MoReTe4 (Pmmn)

The starting structure is that of MoTe2 (P6_3/mmc), with 1/2 of the Mo replaced by Re in one ordered arrangement.

The geometry is from rev-vdW-DF2 (VASP, 450 eV cutoff) under symmetry constraints. Values from r2SCAN+rVV10 (VASP) follow a separate relaxation.

Computing times, on virtual CPUs of a shared Intel Xeon server
Method | k-points | One run
rev-vdW-DF2 (VASP) | 9×2×5 | 2.5 min on 12 CPUs
r2SCAN+rVV10 (VASP) | 9×2×5 | 4.1 min on 16 CPUs
TM (VASP) | 9×2×5 | 6.2 min on 2 CPUs
HSE06 (VASP) | 5×1×3 | 5.5 min on 12 CPUs
sX-LDA (VASP) | 5×1×3 | 12 min on 12 CPUs
One run is the wall time to compute the 12-atom cell from scratch, at fixed geometry with those k-points, plus any analysis of its bands, orbitals and charges, which differs between methods.

A machine-learned potential finds that this structure, once disturbed, distorts and gains at least 7 meV per atom. The density of states is a broadened average over interpolated bands, and can be 20% or more from the value at the Fermi level itself.

The crystal is orthorhombic (Pmmn). Its primitive cell in POSCAR format:
MoReTe4
1.0
3.4234 0 0
0 14.4828 0
0 0 6.1987
Mo Te Re
2 8 2
Direct
0.5 0.5 0.4764
0 0 0.5236
0 0.1131 0.8974
0.5 0.6131 0.1026
0.5 0.3869 0.1026
0 0.8869 0.8974
0.5 0.1383 0.4031
0 0.6383 0.5969
0 0.3617 0.5969
0.5 0.8617 0.4031
0 0.5 0.8794
0.5 0 0.1206

Property | rev-vdW-DF2 | r2SCAN+rVV10
Formation energy (eV/atom) | −0.040 | −0.079
Volume per atom (Å³) | 25.61 | 26.01
Density of states within 0.4 eV of E_F (states/eV per atom) | 0.40 | 0.35

It has no band gap in rev-vdW-DF2, and the states at the Fermi level are mainly Re d and Mo d.